Relaxed structures: HfZr2Rh3

The outermost plane of Rh on both faces of a (001) film of HfZr2Rh3 was replaced by Co, Ni or Ir. The film has 12 atoms in its cell. They relaxed, at the in-plane lattice that an earlier step gave it.

A (001) film of HfZr2Rh3, about 15 Å thick (on the ordered crystal's own axes), relaxed in PBEsol:
12
Lattice="4.3427 0 0 0 3.2401 0 0 0 25.6725" pbc="T T F"
Zr 0 1.62 6.629
Rh 2.171 0 6.991
Rh 0 0 9.07
Hf 2.171 1.62 9.109
Rh 2.171 0 11.252
Zr 0 1.62 11.728
Zr 2.171 0 13.945
Rh 0 1.62 14.42
Hf 0 0 16.564
Rh 2.171 1.62 16.603
Rh 0 1.62 18.682
Zr 2.171 0 19.043

A (001) film of HfZr2Rh3, about 15 Å thick (on the ordered crystal's own axes), relaxed in r2SCAN:
12
Lattice="4.3427 0 0 0 3.2401 0 0 0 25.6725" pbc="T T F"
Zr 0 1.62 6.519
Rh 2.171 0 6.909
Rh 0 0 9.015
Hf 2.171 1.62 9.05
Rh 2.171 0 11.222
Zr 0 1.62 11.714
Zr 2.171 0 13.958
Rh 0 1.62 14.451
Hf 0 0 16.623
Rh 2.171 1.62 16.658
Rh 0 1.62 18.763
Zr 2.171 0 19.153

A (001) film of HfZr2Rh3, about 15 Å thick (on the ordered crystal's own axes), with Co for the outermost Rh, relaxed in PBEsol:
12
Lattice="4.3427 0 0 0 3.2401 0 0 0 25.4126" pbc="T T F"
Zr 0 1.62 6.614
Co 2.171 0 7.001
Rh 0 0 8.958
Hf 2.171 1.62 8.962
Rh 2.171 0 11.123
Zr 0 1.62 11.604
Zr 2.171 0 13.808
Rh 0 1.62 14.29
Hf 0 0 16.45
Rh 2.171 1.62 16.454
Co 0 1.62 18.412
Zr 2.171 0 18.798

A (001) film of HfZr2Rh3, about 15 Å thick (on the ordered crystal's own axes), with Co for the outermost Rh, relaxed in r2SCAN:
12
Lattice="4.3427 0 0 0 3.2401 0 0 0 25.4126" pbc="T T F"
Zr 0 1.62 6.495
Co 2.171 0 6.911
Rh 0 0 8.901
Hf 2.171 1.62 8.901
Rh 2.171 0 11.092
Zr 0 1.62 11.59
Zr 2.171 0 13.823
Rh 0 1.62 14.321
Hf 0 0 16.512
Rh 2.171 1.62 16.512
Co 0 1.62 18.502
Zr 2.171 0 18.918

A (001) film of HfZr2Rh3, about 15 Å thick (on the ordered crystal's own axes), with Ni for the outermost Rh, relaxed in PBEsol:
12
Lattice="4.3427 0 0 0 3.2401 0 0 0 25.4126" pbc="T T F"
Zr 0 1.62 6.601
Ni 2.171 0 6.981
Rh 0 0 8.912
Hf 2.171 1.62 8.984
Rh 2.171 0 11.115
Zr 0 1.62 11.61
Zr 2.171 0 13.802
Rh 0 1.62 14.297
Hf 0 0 16.429
Rh 2.171 1.62 16.501
Ni 0 1.62 18.431
Zr 2.171 0 18.812

A (001) film of HfZr2Rh3, about 15 Å thick (on the ordered crystal's own axes), with Ni for the outermost Rh, relaxed in r2SCAN:
12
Lattice="4.3427 0 0 0 3.2401 0 0 0 25.4126" pbc="T T F"
Zr 0 1.62 6.488
Ni 2.171 0 6.902
Rh 0 0 8.845
Hf 2.171 1.62 8.924
Rh 2.171 0 11.081
Zr 0 1.62 11.599
Zr 2.171 0 13.814
Rh 0 1.62 14.332
Hf 0 0 16.489
Rh 2.171 1.62 16.567
Ni 0 1.62 18.511
Zr 2.171 0 18.925

A (001) film of HfZr2Rh3, about 15 Å thick (on the ordered crystal's own axes), with Ir for the outermost Rh, relaxed in PBEsol:
12
Lattice="4.3427 0 0 0 3.2401 0 0 0 25.4126" pbc="T T F"
Zr 0 1.62 6.458
Ir 2.171 0 6.844
Rh 0 0 8.957
Hf 2.171 1.62 8.974
Rh 2.171 0 11.127
Zr 0 1.62 11.594
Zr 2.171 0 13.818
Rh 0 1.62 14.285
Hf 0 0 16.439
Rh 2.171 1.62 16.456
Ir 0 1.62 18.569
Zr 2.171 0 18.955

A (001) film of HfZr2Rh3, about 15 Å thick (on the ordered crystal's own axes), with Ir for the outermost Rh, relaxed in r2SCAN:
12
Lattice="4.3427 0 0 0 3.2401 0 0 0 25.4126" pbc="T T F"
Zr 0 1.62 6.351
Ir 2.171 0 6.765
Rh 0 0 8.904
Hf 2.171 1.62 8.915
Rh 2.171 0 11.097
Zr 0 1.62 11.581
Zr 2.171 0 13.832
Rh 0 1.62 14.316
Hf 0 0 16.498
Rh 2.171 1.62 16.508
Ir 0 1.62 18.647
Zr 2.171 0 19.061
